Magnetic moments of Y3Mn3Ga (Cmcm)

The starting structure is that of Y3Co3Ga (Cmcm), with Co replaced by Mn.

Method
VASP relaxed the atoms and the lattice in PBE, with PBE PAW potentials (Mn_pv, Ga_d, Y_sv), a 520 eV cutoff, Gaussian smearing of 0.1 eV and 5×3×2 k-points along the computed cell's own vectors. The spins are collinear and spin–orbit coupling is left out, so no moment has an orbital part. An atom's moment is the part within a sphere round it, so the atoms' moments needn't add up to the cell's. In a test, such moments on V to Ni lay typically 0.2 to 0.4 μB from measured ordered moments. In a test, a search of spin orders like the one below ended with antiparallel spins for three in four known antiferromagnets, and with parallel ones for seven in eight ferromagnets.

Computing times, on virtual CPUs of a shared server
Method | k-points | Work | Runs | Total CPU time
PBE (VASP) | 5×3×2 | 1 cell of 28 atoms, relaxed | 16 | 68 h
A total includes any relaxation, mostly from another method's geometry, and further runs for band edges, spin states, other properties or references, whose cells and meshes can differ.

The PBE formation energy is against the pure elements, each relaxed by the same method, and has no fitted corrections. In a test on known compounds, such values lay typically 0.05 eV per atom from measured enthalpies, and over 0.18 in one case of ten. It doesn't show whether the crystal is stable against other compounds.

Structure
The crystal is orthorhombic (Cmcm). Its 28-atom cell in extended XYZ format, in Å:
28
Lattice="2.233 -5.1863 0 6.699 5.1863 0 0 0 12.4343" pbc="T T T"
Mn 2.233 -1.681 9.326
Mn 2.233 1.681 3.109
Mn 2.233 0.62 1.141
Mn 2.233 -0.62 11.293
Mn 2.233 -0.62 7.358
Mn 2.233 0.62 5.076
Mn 6.699 -1.681 9.326
Mn 6.699 1.681 3.109
Mn 6.699 0.62 1.141
Mn 6.699 -0.62 11.293
Mn 6.699 -0.62 7.358
Mn 6.699 0.62 5.076
Ga 0 0 6.217
Ga 0 0 0
Ga 4.466 0 6.217
Ga 4.466 0 0
Y 4.466 0.282 9.326
Y 6.699 4.904 3.109
Y 2.233 -2.406 1.325
Y 4.466 -2.781 11.109
Y 4.466 -2.781 7.542
Y 2.233 -2.406 4.892
Y 2.233 -4.904 9.326
Y 4.466 -0.282 3.109
Y 4.466 2.781 1.325
Y 6.699 2.406 11.109
Y 6.699 2.406 7.542
Y 4.466 2.781 4.892

Spin moments in μB, in the same order of atoms:
PBE: 2.13 −2.12 2.26 −2.26 −2.26 2.26 −2.12 2.13 −2.26 2.26 2.26 −2.26 0.00 0.00 0.00 0.00 0.05 −0.05 0.00 0.00 0.00 0.00 −0.05 0.05 0.00 0.00 0.00 0.00

Results
Net spin moment of the 28-atom cell: PBE gives 0.00 μB
Formation energy: PBE gives −0.040 eV/atom
Volume: PBE gives 20.57 Å³ per atom

In PBE the state given has antiparallel spins that cancel, and no gap or one of under 0.1 eV. Its spins started with sizes of 4 μB on Mn. The cell was doubled to hold this order. The crystal was first relaxed from a start with parallel spins, and two other patterns of signs were then tried at that geometry. The lower lay 78 meV per atom of Mn below the first state, so it was relaxed in its turn and is the one given. The first had parallel spins, with a net moment of 7.27 μB for this cell. An order that wasn't tried may lie lower. The relaxation kept the symmetry of the atoms and their starting spins. Any distortions of under 0.02 Å were then averaged out.